Relaxed structures: Pt3PdSe8

Shear strain was applied to Pt3PdSe8 between [11-20] and [0001]. The strain is the decrease of the right angle between them, in hundredths of a radian. Only the atoms relaxed in the strained cells.

Pt3PdSe8 (R-3m), +1.8% shear strain between [11-20] and [0001], relaxed in r2SCAN+D3(BJ) (VASP):
{"group": "P-1", "cell": {"a": 7.057, "b": 7.11, "c": 7.163, "alpha": 62.25, "beta": 62.51, "gamma": 62.77}, "sites": [["Pd", "1a", 0, 0, 0], ["Pt", "1e", 0.5, 0.5, 0], ["Pt", "1f", 0.5, 0, 0.5], ["Pt", "1g", 0, 0.5, 0.5], ["Se", "2i", 0.2479, 0.7431, 0.2416], ["Se", "2i", 0.248, 0.2448, 0.7399], ["Se", "2i", 0.2528, 0.2559, 0.2591], ["Se", "2i", 0.2537, 0.7553, 0.7585]]}

Pt3PdSe8 (R-3m), +1.8% shear strain between [11-20] and [0001], relaxed in rev-vdW-DF2 (VASP):
{"group": "P-1", "cell": {"a": 7.013, "b": 7.066, "c": 7.119, "alpha": 63.29, "beta": 63.56, "gamma": 63.83}, "sites": [["Pd", "1a", 0, 0, 0], ["Pt", "1e", 0.5, 0.5, 0], ["Pt", "1f", 0.5, 0, 0.5], ["Pt", "1g", 0, 0.5, 0.5], ["Se", "2i", 0.2499, 0.7444, 0.2434], ["Se", "2i", 0.25, 0.2468, 0.7411], ["Se", "2i", 0.2512, 0.2544, 0.2577], ["Se", "2i", 0.2523, 0.7534, 0.7567]]}

Pt3PdSe8 (R-3m), +3.6% shear strain between [11-20] and [0001], relaxed in r2SCAN+D3(BJ) (VASP):
{"group": "P-1", "cell": {"a": 7.004, "b": 7.111, "c": 7.216, "alpha": 61.99, "beta": 62.5, "gamma": 63.03}, "sites": [["Pd", "1a", 0, 0, 0], ["Pt", "1e", 0.5, 0.5, 0], ["Pt", "1f", 0.5, 0, 0.5], ["Pt", "1g", 0, 0.5, 0.5], ["Se", "2i", 0.2496, 0.2559, 0.2623], ["Se", "2i", 0.2505, 0.7552, 0.7617], ["Se", "2i", 0.2512, 0.7432, 0.2384], ["Se", "2i", 0.2512, 0.2449, 0.7367]]}

Pt3PdSe8 (R-3m), +3.6% shear strain between [11-20] and [0001], relaxed in rev-vdW-DF2 (VASP):
{"group": "P-1", "cell": {"a": 6.96, "b": 7.067, "c": 7.173, "alpha": 63.02, "beta": 63.55, "gamma": 64.09}, "sites": [["Pd", "1a", 0, 0, 0], ["Pt", "1e", 0.5, 0.5, 0], ["Pt", "1f", 0.5, 0, 0.5], ["Pt", "1g", 0, 0.5, 0.5], ["Se", "2i", 0.248, 0.2544, 0.2609], ["Se", "2i", 0.2491, 0.7535, 0.76], ["Se", "2i", 0.2531, 0.7444, 0.2402], ["Se", "2i", 0.2533, 0.2469, 0.7378]]}

Pt3PdSe8 (R-3m), +5.4% shear strain between [11-20] and [0001], relaxed in r2SCAN+D3(BJ) (VASP):
{"group": "P-1", "cell": {"a": 6.951, "b": 7.111, "c": 7.27, "alpha": 61.73, "beta": 62.48, "gamma": 63.29}, "sites": [["Pd", "1a", 0, 0, 0], ["Pt", "1e", 0.5, 0.5, 0], ["Pt", "1f", 0.5, 0, 0.5], ["Pt", "1g", 0, 0.5, 0.5], ["Se", "2i", 0.2464, 0.2558, 0.2655], ["Se", "2i", 0.2474, 0.7552, 0.7649], ["Se", "2i", 0.2544, 0.7432, 0.2352], ["Se", "2i", 0.2545, 0.245, 0.7335]]}

Pt3PdSe8 (R-3m), +5.4% shear strain between [11-20] and [0001], relaxed in rev-vdW-DF2 (VASP):
{"group": "P-1", "cell": {"a": 6.907, "b": 7.068, "c": 7.226, "alpha": 62.75, "beta": 63.53, "gamma": 64.35}, "sites": [["Pd", "1a", 0, 0, 0], ["Pt", "1e", 0.5, 0.5, 0], ["Pt", "1f", 0.5, 0, 0.5], ["Pt", "1g", 0, 0.5, 0.5], ["Se", "2i", 0.2448, 0.2544, 0.2641], ["Se", "2i", 0.2458, 0.7535, 0.7632], ["Se", "2i", 0.2564, 0.7445, 0.237], ["Se", "2i", 0.2567, 0.2471, 0.7345]]}
